Tetragonal Zn2ScSn from first principles

Zn2ScSn was modelled from Mg2ScSn (P4/mmm) by replacing Mg by Zn.

r2SCAN: meta-GGA DFT (our DFT code), gave the structure
PBEsol: plane-wave DFT (our DFT code), relaxed for itself

Computing times, on virtual CPUs of a shared AMD EPYC server
Method | k-points | One run
r2SCAN (our DFT code) | 8×8×8 | 22 s on 1 CPU
PBEsol (our DFT code) | 8×8×8 | 19 s on 1 CPU
rSCAN (VASP) | 8×8×8 | not given
HSE06 (our DFT code) | 7×7×7 | 41 s on 2 CPUs
One run is the wall time to compute the 4-atom cell from scratch, at fixed geometry with those k-points, plus any analysis of its bands, orbitals and charges, which differs between methods.

The plasma energy is the unscreened one, from the bands' slopes on the Fermi surface, which was sampled on a fine grid of its own, and not on the k-mesh. It is not the plasmon's energy, which is shifted by transitions between bands. Among metals that have been measured, Drude fits to optical data mostly come within 10% of such values for simple and noble metals. They are up to about 40% lower for transition metals and their compounds, and lower still for strongly correlated ones. The mean over directions is a root mean square. The resistivity is only the part that phonons cause in a perfect, ordered crystal, by the Boltzmann equation with harmonic phonons and no thermal expansion. In tests, half of 74 compounds measured 1.1 to 2 times r2SCAN's value, or 1.2 to 2.1 times PBEsol's, in part from their defects. A quarter measured more, carbides often several times as much, and a few about a third less than was computed. The mean over directions is the inverse of the mean conductivity, and is near a polycrystal's value.

The crystal is tetragonal (P4/mmm). Its primitive cell in fractional coordinates:
a, b, c = 4.152, 4.152, 4.236 Å; α, β, γ = 90°, 90°, 90°
Zn 0 0.5 0.5
Zn 0.5 0 0.5
Sc 0 0 0
Sn 0.5 0.5 0

Formation energy (eV/atom): r2SCAN gives −0.390, PBEsol gives −0.416
Volume per atom (Å³): r2SCAN gives 18.26, PBEsol gives 17.81
Resistivity from phonons at 300 K (mean over directions), in μΩ cm: r2SCAN gives 10.6, PBEsol gives 10.7
Drude plasma energy (mean over directions), in eV: r2SCAN gives 5.58, PBEsol gives 5.47

It has no band gap in r2SCAN. It has none in HSE06 either.

At 0 K, r2SCAN finds no imaginary vibration in a supercell of 108 atoms.